Relaxed structures: Pt2Ni2GeSi

In Pt2Ni2GeSi, every Pt atom was replaced by Co or Ir. Each began in the structure of Pt2Ni2GeSi, and the atoms and the lattice relaxed within its symmetry.

Pt2Ni2GeSi (P4mm), relaxed in PBEsol (our DFT code):
{"group": "P4mm", "cell": {"a": 3.575, "c": 6.091}, "sites": [["Ge", "1a", 0, 0, 0.7458], ["Ni", "2c", 0, 0.5, 0.9996], ["Pt", "1a", 0, 0, 0.3447], ["Pt", "1b", 0.5, 0.5, 0.6211], ["Si", "1b", 0.5, 0.5, 0.236]]}

Pt2Ni2GeSi (P4mm), relaxed in r2SCAN-L (VASP):
{"group": "P4mm", "cell": {"a": 3.618, "c": 6.131}, "sites": [["Ge", "1a", 0, 0, 0.7467], ["Ni", "2c", 0, 0.5, 0.0007], ["Pt", "1a", 0, 0, 0.3442], ["Pt", "1b", 0.5, 0.5, 0.6198], ["Si", "1b", 0.5, 0.5, 0.2348]]}

Pt2Ni2GeSi (P4mm), relaxed in HSE06 (our DFT code):
{"group": "P4mm", "cell": {"a": 3.573, "c": 6.1}, "sites": [["Ge", "1a", 0, 0, 0.7475], ["Ni", "2c", 0, 0.5, 0], ["Pt", "1a", 0, 0, 0.3467], ["Pt", "1b", 0.5, 0.5, 0.6186], ["Si", "1b", 0.5, 0.5, 0.2341]]}

Co2Ni2GeSi (P4mm), spin-polarized, relaxed in HSE06 (our DFT code) (doubtful):
{"group": "P4mm", "cell": {"a": 3.489, "c": 5.993}, "sites": [["Co", "1a", 0, 0, 0.3279], ["Co", "1b", 0.5, 0.5, 0.6445], ["Ge", "1a", 0, 0, 0.727], ["Ni", "2c", 0, 0.5, 0.9986], ["Si", "1b", 0.5, 0.5, 0.2502]]}

Ir2Ni2GeSi (P4mm), relaxed in PBEsol (our DFT code):
{"group": "P4mm", "cell": {"a": 3.536, "c": 6.048}, "sites": [["Ge", "1a", 0, 0, 0.7362], ["Ir", "1a", 0, 0, 0.3359], ["Ir", "1b", 0.5, 0.5, 0.631], ["Ni", "2c", 0, 0.5, 0.9987], ["Si", "1b", 0.5, 0.5, 0.2464]]}

Ir2Ni2GeSi (P4mm), relaxed in r2SCAN-L (VASP):
{"group": "P4mm", "cell": {"a": 3.571, "c": 6.092}, "sites": [["Ge", "1a", 0, 0, 0.7363], ["Ir", "1a", 0, 0, 0.3355], ["Ir", "1b", 0.5, 0.5, 0.6301], ["Ni", "2c", 0, 0.5, 0.9994], ["Si", "1b", 0.5, 0.5, 0.2461]]}

Ir2Ni2GeSi (P4mm), relaxed in HSE06 (our DFT code):
{"group": "P4mm", "cell": {"a": 3.515, "c": 6.101}, "sites": [["Ge", "1a", 0, 0, 0.7382], ["Ir", "1a", 0, 0, 0.3392], ["Ir", "1b", 0.5, 0.5, 0.6254], ["Ni", "2c", 0, 0.5, 0.9996], ["Si", "1b", 0.5, 0.5, 0.2449]]}

Co2Ni2GeSi (P4mm), held on the lattice of Pt2Ni2GeSi, spin-polarized, relaxed in PBEsol (our DFT code):
{"group": "P4mm", "cell": {"a": 3.575, "c": 6.091}, "sites": [["Co", "1a", 0, 0, 0.3349], ["Co", "1b", 0.5, 0.5, 0.629], ["Ge", "1a", 0, 0, 0.7257], ["Ni", "2c", 0, 0.5, 0.0019], ["Si", "1b", 0.5, 0.5, 0.2536]]}

Co2Ni2GeSi (P4mm), held on the lattice of Pt2Ni2GeSi, spin-polarized, relaxed in r2SCAN (our DFT code):
{"group": "P4mm", "cell": {"a": 3.593, "c": 6.093}, "sites": [["Co", "1a", 0, 0, 0.3468], ["Co", "1b", 0.5, 0.5, 0.616], ["Ge", "1a", 0, 0, 0.736], ["Ni", "2c", 0, 0.5, 0.0022], ["Si", "1b", 0.5, 0.5, 0.2436]]}

Co2Ni2GeSi (P4mm), held on the lattice of Pt2Ni2GeSi, spin-polarized, relaxed in HSE06 (our DFT code) (doubtful):
{"group": "P4mm", "cell": {"a": 3.574, "c": 6.1}, "sites": [["Co", "1a", 0, 0, 0.3257], ["Co", "1b", 0.5, 0.5, 0.6466], ["Ge", "1a", 0, 0, 0.7329], ["Ni", "2c", 0, 0.5, 0.9991], ["Si", "1b", 0.5, 0.5, 0.2436]]}
